Relaxed structures: Li2ZrMoO6

In Li2ZrMoO6, every Zr atom was replaced by Ti, Sn or Hf. Each began in the structure of Li2ZrMoO6, and the atoms and the lattice relaxed within its symmetry.

Li2TiMoO6 (R3), relaxed in PBEsol (ABINIT):
{"group": "R3", "cell": {"a": 5.051, "c": 14.074}, "sites": [["Li", "3a", 0, 0, 0.3513], ["Li", "3a", 0, 0, 0.637], ["Mo", "3a", 0, 0, 0.1471], ["O", "9b", 0.0066, 0.6331, 0.424], ["O", "9b", 0.0459, 0.3521, 0.9114], ["Ti", "3a", 0, 0, 0.8585]]}

Li2HfMoO6 (R3), relaxed in PBEsol (ABINIT):
{"group": "R3", "cell": {"a": 5.218, "c": 14.109}, "sites": [["Hf", "3a", 0, 0, 0.8587], ["Li", "3a", 0, 0, 0.3492], ["Li", "3a", 0, 0, 0.632], ["Mo", "3a", 0, 0, 0.1502], ["O", "9b", 0.0453, 0.3709, 0.9125], ["O", "9b", 0.0476, 0.7126, 0.7575]]}

Li2TiMoO6 (R3), held on the lattice of Li2ZrMoO6, relaxed in PBEsol (ABINIT):
{"group": "R3", "cell": {"a": 5.24, "c": 14.057}, "sites": [["Li", "3a", 0, 0, 0.3514], ["Li", "3a", 0, 0, 0.632], ["Mo", "3a", 0, 0, 0.1473], ["O", "9b", 0.0001, 0.6205, 0.4253], ["O", "9b", 0.0548, 0.3489, 0.9114], ["Ti", "3a", 0, 0, 0.8593]]}
